Relaxed structures: GaAl4P3Sb2

Films of GaAl4P3Sb2 with (11-20) faces were cut to different thicknesses. Each has the bulk's composition, and bare surfaces. Indices refer to the conventional cell of the ordered crystal (R3m). The in-plane lattice was held at the bulk's, and all atoms relaxed.

The (11-20) surface of GaAl4P3Sb2 (R3m), 4.1 Å film, relaxed in PBEsol (VASP):
20
Lattice="16.8075 0.0004 0 -0.9785 6.9552 0 0 0 15.0277" pbc="T T F"
Sb 13.99 2.746 5.979
Sb 0.209 5.924 5.972
P 4.179 1.767 6.514
P 7.106 4.345 6.509
P 10.015 6.933 6.494
Al 16.131 3.748 7.237
Ga 2.433 6.633 7.2
Al 13.063 0.65 7.339
Al 6.289 2.326 7.329
Al 9.198 4.922 7.345
Al 9.688 1.444 7.683
Al 12.574 4.128 7.689
Al 5.8 5.804 7.699
Al 16.62 0.27 7.79
Ga 2.923 3.155 7.827
P 7.595 0.867 8.519
P 10.504 3.455 8.534
P 3.69 5.245 8.513
Sb 13.501 6.224 9.049
Sb 0.698 2.447 9.055

The (11-20) surface of GaAl4P3Sb2 (R3m), 6.1 Å film, relaxed in PBEsol (VASP):
30
Lattice="16.8075 0.0004 0 -0.9785 6.9552 0 0 0 17.0555" pbc="T T F"
Sb 13.611 3.173 6.029
Sb 0.203 6.046 6.016
P 4.156 1.785 6.432
P 10.685 0.243 6.456
P 6.933 4.502 6.453
Al 16.141 3.659 6.745
Al 12.923 0.766 6.833
Ga 2.633 6.516 6.943
Al 6.356 2.299 7.006
Al 9.135 4.997 7.012
P 7.537 0.902 8.528
Al 9.919 1.186 8.528
Sb 0.753 2.315 8.528
Ga 3.415 2.721 8.528
P 10.342 3.597 8.528
Al 12.737 3.797 8.528
P 3.769 5.14 8.528
Al 6.151 5.442 8.528
Sb 13.462 6.36 8.528
Al -0.65 6.636 8.528
Al 6.356 2.299 10.049
Al 9.135 4.997 10.044
Ga 2.633 6.516 10.113
Al 12.923 0.766 10.223
Al 16.141 3.659 10.31
P 10.685 0.243 10.6
P 4.156 1.785 10.623
P 6.933 4.502 10.603
Sb 13.611 3.173 11.027
Sb 0.203 6.046 11.039

The (11-20) surface of GaAl4P3Sb2 (R3m), 8.1 Å film, relaxed in PBEsol (VASP):
40
Lattice="16.8075 0.0004 0 -0.9785 6.9552 0 0 0 19.0832" pbc="T T F"
Sb 13.624 3.15 5.853
Sb 0.243 6.042 5.866
P 10.642 0.243 6.501
P 4.175 1.788 6.528
P 6.941 4.483 6.517
Al 16.079 3.754 6.773
Al 12.859 0.848 6.891
Ga 2.557 6.549 7.074
Al 6.334 2.33 7.215
Al 9.099 5.026 7.191
Al -0.805 6.787 8.216
Al 12.717 3.901 8.266
Al 9.9 1.241 8.505
Ga 3.307 2.805 8.481
Al 6.081 5.496 8.469
Sb 0.677 2.405 8.559
P 10.358 3.627 8.596
P 3.712 5.196 8.605
Sb 13.369 6.439 8.558
P 7.528 0.923 8.655
P 7.039 4.401 10.428
P 10.848 0.15 10.487
P 4.201 1.718 10.478
Sb 13.858 2.961 10.525
Sb 0.188 5.883 10.524
Al 6.571 2.019 10.614
Al 9.411 4.718 10.578
Ga 2.817 6.282 10.602
Al 13.206 0.423 10.817
Al -0.316 3.31 10.867
Al 9.588 1.548 11.892
Al 5.844 5.807 11.868
Ga 3.046 3.072 12.01
Al 12.37 4.325 12.193
Al 16.568 0.276 12.31
P 7.431 1.006 12.566
P 10.153 3.721 12.582
P 3.686 5.266 12.556
Sb 0.733 2.564 13.218
Sb 13.135 6.628 13.23
